Crystal record: ReMn9Ru3B (P63/mmc)

The starting structure is that of Zr9Re4B (P63/mmc), with Zr replaced by Mn, and the Re on one of its sites replaced by Ru.

VASP relaxed the atoms and the lattice in PBE, with PBE PAW potentials (B, Mn_pv, Ru_pv, Re), a 520 eV cutoff, Gaussian smearing of 0.1 eV and 4×4×4 k-points along the computed cell's own vectors. The spins are collinear and spin–orbit coupling is left out, so no moment has an orbital part. An atom's moment is the part within a sphere round it, so the atoms' moments needn't add up to the cell's. In a test, such moments on V to Ni lay typically 0.2 to 0.4 μB from measured ordered moments.

Computing times, on virtual CPUs of a shared server
Method | k-points | Work | Runs | Total CPU time
PBE (VASP) | 4×4×4 | 1 cell of 28 atoms, relaxed | 11 | 34 h
A total includes any relaxation, mostly from another method's geometry, and further runs for band edges, spin states, other properties or references, whose cells and meshes can differ.

The PBE formation energy is against the pure elements, each relaxed by the same method, and has no fitted corrections. In a test on known compounds, such values lay typically 0.05 eV per atom from measured enthalpies, and over 0.18 in one case of ten.

The crystal is hexagonal, P63/mmc (No. 194), with a = 7.508 Å, c = 7.891 Å. These and the sites are of the conventional cell, and the computed one has 28 atoms.

Element | Site | Position | Spin moment in PBE (μB)
B | 2c | 1/3, 2/3, 1/4 | −0.23
Mn | 12k | 0.2091, 0.4183, 0.0611 | 3.16
Mn | 6h | 0.5385, 0.0770, 1/4 | 2.97
Ru | 6h | 0.2448, 0.1224, 1/4 | −0.21
Re | 2a | 0, 0, 0 | −0.47

Property | Method and value
Net spin moment of the 28-atom cell | PBE gives 54.25 μB
Formation energy | PBE gives 0.267 eV/atom
Volume | PBE gives 13.76 Å³ per atom

In PBE the state given has antiparallel spins that don't cancel, and no gap or one of under 0.1 eV. Its spins started with sizes of 4 μB on Mn. The crystal was relaxed from a start with parallel spins. No other order was tried, so the true one is left open. The relaxation kept the symmetry of the atoms and their starting spins. Any distortions of under 0.02 Å were then averaged out.

As the formation energy is positive, the crystal is unstable against its elements in this method.